Crystal record: HfTiOS (R3m)

This crystal was built from HfTiCS (R3m) by replacing C by O.

How was it computed?
The DFT code relaxed the cell in r2SCAN, with the DFT code's soft PAW datasets, plane waves to 500 eV, Gaussian smearing of 0.1 eV. A copy was also relaxed with the hybrid HSE06.

Computing times, on virtual CPUs of a shared AMD EPYC server
Method | k-points | One run
r2SCAN | 13×13×13 | 80 s on 1 CPU
r2SCAN+rVV10 | 13×13×13 | 57 s on 1 CPU
HSE06 | 11×11×11 | 52 s on 6 CPUs
HISS | 11×11×11 | 41 s on 6 CPUs
One run is the wall time to compute the 4-atom cell from scratch, at fixed geometry with those k-points, plus any analysis of its bands, orbitals and charges, which differs between methods.

The formation energy's elemental references include the S8 molecule. The plasma energy is the unscreened one, from the bands' slopes on the Fermi surface, which was sampled on a fine grid of its own, and not on the k-mesh. It is not the plasmon's energy, which is shifted by transitions between bands. Among metals that have been measured, Drude fits to optical data mostly come within 10% of such values for simple and noble metals. They are up to about 40% lower for transition metals and their compounds, and lower still for strongly correlated ones. The mean over directions is a root mean square. Spin-orbit coupling can matter with Hf: in tests on metals with 5d elements, it lowered the plasma energy by 5% typically and 17% at most. The product ρλ of resistivity and mean free path follows from the Fermi surface alone, which was sampled on a fine grid of its own, and not on the k-mesh. It assumes one mean free path λ for all electrons, and gives neither ρ nor λ by itself. The smaller it is, the less resistivity a thin film's or wire's surfaces add. As a guide to real films it is rough: among metals that have been measured, fits to resistivity against thickness match it for some, and are larger for most, at times tenfold. The mean over directions is a harmonic one, and can be far from the value in any one direction: here the values in the basal plane and along c differ by a factor of up to 1.7. Spin-orbit coupling can matter with Hf: in tests on W and Pt, it raised ρλ by 10 to 25%. HSE06 tends to make a metal's bands too wide and its moments too large, so a GGA is often nearer to measurement.

What does the calculation predict?
Formation energy (eV/atom): r2SCAN gives −1.947, HSE06 gives −1.820
Volume per atom (Å³): r2SCAN gives 13.28, HSE06 gives 13.14
Drude plasma energy (mean over directions), in eV: r2SCAN gives 4.35
Resistivity times mean free path, ρλ (mean over directions), in 10⁻¹⁶ Ω m²: r2SCAN gives 13.3

It has no band gap in r2SCAN, and the states at the Fermi level are mainly Ti d. It has none in HSE06 or HISS either.

What is known of its stability?
At 0 K, PBEsol in a DFT program finds an imaginary vibration in a supercell of 500 atoms, which may only come from too few k-points.

Where are the atoms?
The crystal is trigonal (R3m). Its primitive cell in extended XYZ format, in Å:
4
Lattice="1.5844 2.7443 0 -1.5844 2.7443 0 0 -1.8295 6.1091" pbc="T T T"
O 0 1.83 1.291
S 0 0 4.215
Ti 0 3.659 2.626
Hf 0 3.659 5.988